Relaxed structures: Rb2CdSeSO6

The S and Se atoms of Rb2CdSeSO6 were arranged in different patterns on the sites that they share. All patterns used one cell of 22 atoms with 4 of these sites, and the atoms and the lattice relaxed.

Rb2CdSeSO6 (R3m), relaxed in PBEsol (VASP):
{"group": "R3m", "cell": {"a": 5.656, "c": 19.594}, "sites": [["Cd", "3a", 0, 0, 0.9999], ["O", "9b", 0.0438, 0.5219, 0.2583], ["O", "9b", 0.1756, 0.3511, 0.0778], ["Rb", "3a", 0, 0, 0.1981], ["Rb", "3a", 0, 0, 0.797], ["S", "3a", 0, 0, 0.6234], ["Se", "3a", 0, 0, 0.3732]]}

Rb2CdSeSO6 (R-3m), R-3m order with 0% unlike pairs, relaxed in PBEsol (VASP):
{"group": "R-3m", "cell": {"a": 5.653, "c": 39.107}, "sites": [["Cd", "3a", 0, 0, 0], ["Cd", "3b", 0, 0, 0.5], ["O", "18h", 0.0172, 0.5086, 0.3729], ["O", "18h", 0.0438, 0.5219, 0.8704], ["Rb", "6c", 0, 0, 0.102], ["Rb", "6c", 0, 0, 0.4017], ["S", "6c", 0, 0, 0.1877], ["Se", "6c", 0, 0, 0.3126]]}
